Relaxed structures: In4PAs3

In In4PAs3, a fraction x of the In atoms was replaced by Al. Every composition used one cell of 8 atoms with 4 of these sites, and the atoms and the lattice relaxed.

In4PAs3 (Amm2), relaxed in PW91 (GPAW):
{"group": "Amm2", "cell": {"a": 4.323, "b": 8.647, "c": 12.211}, "sites": [["As", "2b", 0.5, 0, 0.9996], ["As", "4d", 0, 0.2493, 0.75], ["In", "2a", 0, 0, 0.1254], ["In", "2a", 0, 0, 0.6205], ["In", "4e", 0.5, 0.2451, 0.3772], ["P", "2b", 0.5, 0, 0.5002]]}

AlIn3PAs3 (Amm2), relaxed in PBEsol (VASP):
{"group": "Amm2", "cell": {"a": 4.197, "b": 8.391, "c": 11.852}, "sites": [["Al", "2a", 0, 0, 0.1249], ["As", "2b", 0.5, 0, 0.0099], ["As", "4d", 0, 0.2403, 0.2448], ["In", "2a", 0, 0, 0.6212], ["In", "4e", 0.5, 0.2465, 0.377], ["P", "2b", 0.5, 0, 0.5004]]}

AlIn3PAs3 (Amm2), relaxed in PW91 (GPAW):
{"group": "Amm2", "cell": {"a": 4.241, "b": 8.481, "c": 11.989}, "sites": [["Al", "2a", 0, 0, 0.1252], ["As", "2b", 0.5, 0, 0.0103], ["As", "4d", 0, 0.24, 0.2446], ["In", "2a", 0, 0, 0.6211], ["In", "4e", 0.5, 0.2464, 0.377], ["P", "2b", 0.5, 0, 0.5003]]}

Al2In2PAs3 (Amm2), relaxed in PBEsol (VASP):
{"group": "Amm2", "cell": {"a": 4.114, "b": 8.251, "c": 11.642}, "sites": [["Al", "2a", 0, 0, 0.1256], ["Al", "2a", 0, 0, 0.6202], ["As", "2b", 0.5, 0, 0.0101], ["As", "4d", 0, 0.2492, 0.7394], ["In", "4e", 0.5, 0.2454, 0.3773], ["P", "2b", 0.5, 0, 0.5106]]}

Al2In2PAs3 (Amm2), relaxed in PW91 (GPAW):
{"group": "Amm2", "cell": {"a": 4.15, "b": 8.327, "c": 11.775}, "sites": [["Al", "2a", 0, 0, 0.1257], ["Al", "2a", 0, 0, 0.6202], ["As", "2b", 0.5, 0, 0.0105], ["As", "4d", 0, 0.2493, 0.7391], ["In", "4e", 0.5, 0.2455, 0.3773], ["P", "2b", 0.5, 0, 0.5109]]}

Al3InPAs3 (Amm2), relaxed in PBEsol (VASP):
{"group": "Amm2", "cell": {"a": 4.057, "b": 8.09, "c": 11.445}, "sites": [["Al", "2a", 0, 0, 0.1247], ["Al", "4e", 0.5, 0.2455, 0.377], ["As", "2b", 0.5, 0, 0.9998], ["As", "4d", 0, 0.2402, 0.2553], ["In", "2a", 0, 0, 0.6211], ["P", "2b", 0.5, 0, 0.4897]]}

Al3InPAs3 (Amm2), relaxed in PW91 (GPAW):
{"group": "Amm2", "cell": {"a": 4.092, "b": 8.16, "c": 11.553}, "sites": [["Al", "2a", 0, 0, 0.1248], ["Al", "4e", 0.5, 0.2451, 0.377], ["As", "2b", 0.5, 0, 0.9997], ["As", "4d", 0, 0.2398, 0.2555], ["In", "2a", 0, 0, 0.6212], ["P", "2b", 0.5, 0, 0.4894]]}

Al4PAs3 (Amm2), relaxed in PW91 (GPAW):
{"group": "Amm2", "cell": {"a": 4.013, "b": 8.022, "c": 11.336}, "sites": [["Al", "2a", 0, 0, 0.1253], ["Al", "2a", 0, 0, 0.6202], ["Al", "4e", 0.5, 0.2448, 0.3772], ["As", "2b", 0.5, 0, 0.9997], ["As", "4d", 0, 0.2494, 0.7501], ["P", "2b", 0.5, 0, 0.5002]]}
